Computed properties of MgBeSnPbAs4 (P1)

MgBeSnPbAs4 was modelled from MgBeSn2As4 (I-4) by replacing 50% of the Sn by Pb in an ordered pattern, then rearranging the Pb and Sn atoms into a pattern of space group P1.

Structure relaxed by PBEsol in the program VASP. Also run on that structure: the hybrid HSE06 (VASP).

Computing times, on virtual CPUs of a shared Intel Xeon server
Method | k-points | One run
PBEsol (VASP) | 3×3×3 | not given
TM (VASP) | 3×3×3 | not given
r2SCAN (GPAW) | 3×3×3 | 9.7 min on 8 CPUs
SCAN0 (VASP) | 2×2×2 | not given
HSE06 (VASP) | 2×2×2 | not given
One run is the wall time to compute the 24-atom cell from scratch, at fixed geometry with those k-points, plus any analysis of its bands, orbitals and charges, which differs between methods.

Spin-orbit coupling is left out of the properties listed below, though the crystal holds Pb.

The crystal is triclinic (P1). Its primitive cell in extended XYZ format, in Å:
24
Lattice="-2.9171 -2.9167 -5.9424 -2.9159 -2.915 5.941 -11.6512 5.8168 -0.0003" pbc="T T T"
Be -11.642 2.883 -2.992
Be -5.819 -2.937 -2.974
Be -8.766 0.023 2.979
Mg -14.549 2.903 -5.926
Mg -5.854 0.018 -0.021
Mg -11.653 -0.032 -0.001
As -4.222 -1.187 1.575
As -10.005 -1.25 1.575
As -12.982 1.603 -4.322
As -12.828 4.226 -1.629
As -7.061 -1.666 -1.567
As -10.045 1.299 4.369
As -13.208 1.225 1.636
As -4.553 -1.678 -4.369
As -7.491 1.239 1.563
As -4.566 -4.268 -1.631
As -7.515 -1.246 4.378
As -10.426 1.614 -1.568
Pb -14.532 2.91 -0.013
Pb -5.836 -2.888 2.963
Pb -8.739 -0.02 -2.978
Sn -8.74 -2.923 0.005
Sn -8.778 2.904 0.002
Sn -11.653 2.882 2.983

At 0 K, the machine-learned potential MACE-MPA-0 finds no imaginary vibration at the zone centre.

Method | Band gap (eV) | Formation energy (eV/atom) | Volume per atom (Å³)
PBEsol | 0.00 | −0.111 | 25.22
HSE06 | 0.57 | n/a | n/a

It has no band gap in PBEsol. SCAN0 typically makes a semiconductor's gap 0.7 eV too wide. The hybrid SCAN0 in the program VASP disagrees on the band gap, giving 1.18 eV.